Relaxed structures: RhNiAs

One point defect at a time was put into RhNiAs: Rh-on-Ni antisite; As-on-Rh antisite. The perfect cell has 24 atoms. Its lattice was held, and the atoms relaxed.

RhNiAs (P4/nmm), relaxed in PBEsol (Quantum ESPRESSO):
{"group": "P4/nmm", "origin": 2, "cell": {"a": 3.563, "c": 6.124}, "sites": [["As", "2c", 0.25, 0.25, 0.2521], ["Ni", "2a", 0.25, 0.75, 0], ["Rh", "2c", 0.25, 0.25, 0.6387]]}

A neutral Rh-on-Ni antisite in RhNiAs (P4/nmm), 24-atom cell, relaxed in PBEsol (Quantum ESPRESSO):
{"group": "I-4m2", "cell": {"a": 7.125, "c": 12.248}, "sites": [["As", "8i", 0, 0.2494, 0.6269], ["As", "8i", 0, 0.2552, 0.1265], ["Ni", "2b", 0, 0, 0.5], ["Ni", "4f", 0, 0.5, 0.5006], ["Ni", "8g", 0.244, 0.244, 0.5], ["Rh", "2a", 0, 0, 0], ["Rh", "8i", 0, 0.2498, 0.3186], ["Rh", "8i", 0, 0.2558, 0.8186]]}

A neutral As-on-Rh antisite in RhNiAs (P4/nmm), 24-atom cell, relaxed in PBEsol (Quantum ESPRESSO):
{"group": "I4mm", "cell": {"a": 7.125, "c": 12.248}, "sites": [["As", "2a", 0, 0, 0.1369], ["As", "2a", 0, 0, 0.3635], ["As", "2a", 0, 0, 0.6176], ["As", "4b", 0, 0.5, 0.1254], ["As", "8c", 0.2356, 0.2356, 0.8718], ["Ni", "8d", 0, 0.2466, 0.0046], ["Ni", "8d", 0, 0.2562, 0.4929], ["Rh", "2a", 0, 0, 0.8126], ["Rh", "4b", 0, 0.5, 0.3166], ["Rh", "8c", 0.2463, 0.2463, 0.6771]]}
